Relaxed structures: Pd8Au

Films of Pd8Au with (100) faces were cut to different thicknesses. Each has the bulk's composition, and bare surfaces. Indices refer to the conventional cell of the ordered crystal (I4/mmm). On the cubic axes of the simpler crystal in which Pd and Au aren't told apart, (100) is of the type {110}. The in-plane lattice was held at the bulk's, and all atoms relaxed.

The (100) surface of Pd8Au (I4/mmm), 4.1 Å film, relaxed in r2SCAN:
9
Lattice="8.3405 0 0 0 3.9352 0 0 0 15.778" pbc="T T F"
Pd 0 0 6.585
Pd 2.757 0 6.572
Pd 5.584 0 6.572
Pd 1.366 1.968 7.889
Au 4.17 1.968 7.889
Pd 6.974 1.968 7.889
Pd 0 0 9.193
Pd 2.757 0 9.206
Pd 5.584 0 9.206

The (100) surface of Pd8Au (I4/mmm), 4.1 Å film, relaxed in PBEsol:
9
Lattice="8.271 0 0 0 3.8985 0 0 0 15.778" pbc="T T F"
Pd 0 0 6.594
Pd 2.732 0 6.58
Pd 5.539 0 6.58
Pd 1.359 1.949 7.889
Au 4.136 1.949 7.889
Pd 6.912 1.949 7.889
Pd 0 0 9.184
Pd 2.732 0 9.198
Pd 5.539 0 9.198

The (100) surface of Pd8Au (I4/mmm), 8.3 Å film, relaxed in r2SCAN:
18
Lattice="8.3405 0 0 0 3.9352 0 0 0 19.9135" pbc="T T F"
Pd 0 0 6.625
Pd 2.724 0 6.553
Pd 5.616 0 6.553
Au 4.17 1.968 7.741
Pd 1.371 1.968 7.878
Pd 6.97 1.968 7.878
Pd 0 0 9.321
Pd 2.776 0 9.251
Pd 5.564 0 9.251
Pd 4.17 1.968 10.592
Pd 1.394 1.968 10.663
Pd 6.946 1.968 10.663
Pd 2.8 0 12.036
Pd 5.541 0 12.036
Au 0 0 12.172
Pd 4.17 1.968 13.289
Pd 1.446 1.968 13.361
Pd 6.894 1.968 13.361

The (100) surface of Pd8Au (I4/mmm), 8.3 Å film, relaxed in PBEsol:
18
Lattice="8.271 0 0 0 3.8985 0 0 0 19.9135" pbc="T T F"
Pd 0 0 6.633
Pd 2.706 0 6.581
Pd 5.565 0 6.581
Au 4.136 1.949 7.777
Pd 1.36 1.949 7.883
Pd 6.911 1.949 7.883
Pd 0 0 9.311
Pd 2.751 0 9.265
Pd 5.52 0 9.265
Pd 1.385 1.949 10.649
Pd 4.136 1.949 10.602
Pd 6.887 1.949 10.649
Pd 2.775 0 12.031
Pd 5.496 0 12.031
Au 0 0 12.136
Pd 1.43 1.949 13.333
Pd 4.136 1.949 13.28
Pd 6.841 1.949 13.333

The (100) surface of Pd8Au (I4/mmm), 12.4 Å film, relaxed in r2SCAN:
27
Lattice="8.3405 0 0 0 3.9352 0 0 0 24.049" pbc="T T F"
Pd 0 0 6.584
Pd 2.737 0 6.553
Pd 5.604 0 6.553
Pd 1.373 1.968 7.843
Au 4.17 1.968 7.768
Pd 6.968 1.968 7.843
Pd 0 0 9.262
Pd 2.78 0 9.26
Pd 5.561 0 9.26
Pd 1.407 1.968 10.633
Pd 4.17 1.968 10.637
Pd 6.934 1.968 10.633
Au 0 0 12.025
Pd 2.797 0 12.025
Pd 5.544 0 12.025
Pd 1.407 1.968 13.416
Pd 4.17 1.968 13.412
Pd 6.934 1.968 13.416
Pd 0 0 14.787
Pd 2.78 0 14.789
Pd 5.561 0 14.789
Pd 1.373 1.968 16.206
Pd 6.968 1.968 16.206
Au 4.17 1.968 16.281
Pd 0 0 17.465
Pd 2.737 0 17.496
Pd 5.604 0 17.496

The (100) surface of Pd8Au (I4/mmm), 12.4 Å film, relaxed in PBEsol:
27
Lattice="8.271 0 0 0 3.8985 0 0 0 24.049" pbc="T T F"
Pd 0 0 6.622
Pd 2.716 0 6.595
Pd 5.555 0 6.595
Au 4.136 1.949 7.809
Pd 1.362 1.949 7.873
Pd 6.909 1.949 7.873
Pd 0 0 9.28
Pd 2.754 0 9.284
Pd 5.517 0 9.284
Pd 1.394 1.949 10.642
Pd 4.136 1.949 10.648
Pd 6.877 1.949 10.642
Au 0 0 12.025
Pd 2.773 0 12.025
Pd 5.498 0 12.025
Pd 1.394 1.949 13.408
Pd 4.136 1.949 13.401
Pd 6.877 1.949 13.408
Pd 0 0 14.769
Pd 2.754 0 14.765
Pd 5.517 0 14.765
Pd 1.362 1.949 16.176
Au 4.136 1.949 16.24
Pd 6.909 1.949 16.176
Pd 0 0 17.427
Pd 2.716 0 17.454
Pd 5.555 0 17.454

The (100) surface of Pd8Au (I4/mmm), 16.5 Å film, relaxed in r2SCAN:
36
Lattice="8.3405 0 0 0 3.9352 0 0 0 28.1846" pbc="T T F"
Pd 2.731 0 6.531
Pd 5.61 0 6.531
Pd 0 0 6.578
Au 4.17 1.968 7.736
Pd 1.373 1.968 7.838
Pd 6.967 1.968 7.838
Pd 2.78 0 9.237
Pd 5.561 0 9.237
Pd 0 0 9.26
Pd 1.404 1.968 10.628
Pd 4.17 1.968 10.603
Pd 6.937 1.968 10.628
Au 0 0 12.034
Pd 2.793 0 11.997
Pd 5.547 0 11.997
Pd 1.402 1.968 13.419
Pd 4.17 1.968 13.364
Pd 6.939 1.968 13.419
Pd 0 0 14.82
Pd 2.768 0 14.765
Pd 5.572 0 14.765
Pd 1.377 1.968 16.187
Au 4.17 1.968 16.151
Pd 6.963 1.968 16.187
Pd 0 0 17.582
Pd 2.767 0 17.556
Pd 5.574 0 17.556
Pd 1.39 1.968 18.948
Pd 4.17 1.968 18.925
Pd 6.95 1.968 18.948
Pd 2.797 0 20.346
Pd 5.544 0 20.346
Au 0 0 20.448
Pd 4.17 1.968 21.607
Pd 1.44 1.968 21.654
Pd 6.901 1.968 21.654

The (100) surface of Pd8Au (I4/mmm), 16.5 Å film, relaxed in PBEsol:
36
Lattice="8.271 0 0 0 3.8985 0 0 0 28.1846" pbc="T T F"
Pd 0 0 6.627
Pd 2.712 0 6.59
Pd 5.559 0 6.59
Au 4.136 1.949 7.798
Pd 1.362 1.949 7.882
Pd 6.909 1.949 7.882
Pd 0 0 9.29
Pd 2.755 0 9.278
Pd 5.516 0 9.278
Pd 4.136 1.949 10.636
Pd 1.392 1.949 10.651
Pd 6.879 1.949 10.651
Au 0 0 12.043
Pd 2.77 0 12.017
Pd 5.501 0 12.017
Pd 1.39 1.949 13.423
Pd 4.136 1.949 13.378
Pd 6.881 1.949 13.423
Pd 0 0 14.807
Pd 2.745 0 14.762
Pd 5.526 0 14.762
Au 4.136 1.949 16.142
Pd 1.365 1.949 16.167
Pd 6.906 1.949 16.167
Pd 0 0 17.548
Pd 2.744 0 17.534
Pd 5.528 0 17.534
Pd 1.38 1.949 18.906
Pd 4.136 1.949 18.894
Pd 6.891 1.949 18.906
Pd 2.773 0 20.303
Pd 5.498 0 20.303
Au 0 0 20.386
Pd 1.423 1.949 21.595
Pd 4.136 1.949 21.558
Pd 6.848 1.949 21.595
